Computed properties of HfTaSi2CGe3 (Cm)

This crystal was derived from Sn2Si2CGe3 (Cm; itself made from SiGe by substitution) by replacing 50% of the Sn by Pb in an ordered pattern, then replacing Pb by Hf, then replacing Sn by Ta.

How was it computed?
The geometry is from r2SCAN (500 eV cutoff) under symmetry constraints. Values from PBEsol and the machine-learned potential MACE-MPA-0 follow a separate relaxation.

Computing times, on virtual CPUs of a shared AMD EPYC server
Method | k-points | One run
r2SCAN | 10×10×6 | 3.6 min on 1 CPU
PBEsol | 10×10×6 | 2.2 min on 1 CPU
r2SCAN+SOC | 10×10×6 | 2 min on 4 CPUs
HSE06 | 8×8×5 | 74 s on 6 CPUs
MACE-MPA-0 | n/a | under 1 s on 1 CPU
One run is the wall time to compute the 8-atom cell from scratch, at fixed geometry with those k-points, plus any analysis of its bands, orbitals and charges, which differs between methods.

An atom moved by 1.7 Å as the cell relaxed, so its bonds may not be those that it was built with. The cell's proportions changed by 26% as it relaxed. The formation energy's elemental references include diamond-cubic C. The density of states is a broadened average over interpolated bands, and can be 20% or more from the value at the Fermi level itself.

Where are the atoms?
{"space_group": "Cm (No. 8)", "abc_angstrom": [13.226, 3.69, 6.379], "angles": [90, 109.26, 90], "sites": [["C", "2a", 0.7026, 0, 0.5754], ["Si", "2a", 0.0036, 0, 0.8725], ["Si", "2a", 0.7752, 0, 0.3758], ["Ge", "2a", 0.9626, 0, 0.445], ["Ge", "2a", 0.3805, 0, 0.9173], ["Ge", "2a", 0.1933, 0, 0.118], ["Hf", "2a", 0.5589, 0, 0.2517], ["Ta", "2a", 0.1733, 0, 0.6943]]}

What is known of its stability?
At 0 K, r2SCAN finds no imaginary vibration at the zone centre. In r2SCAN it is unstable against its elements.

What does the calculation predict?
Property | r2SCAN | PBEsol | MACE-MPA-0
Formation energy (eV/atom) | 0.098 | 0.081 | 0.061
Volume per atom (Å³) | 18.37 | 18.01 | 18.10
Bulk modulus (GPa) | n/a | 107 | 83
Density of states at E_F (states/eV per atom) | 0.35 | 0.40 | n/a

It has no band gap in r2SCAN. It has none in HSE06 either.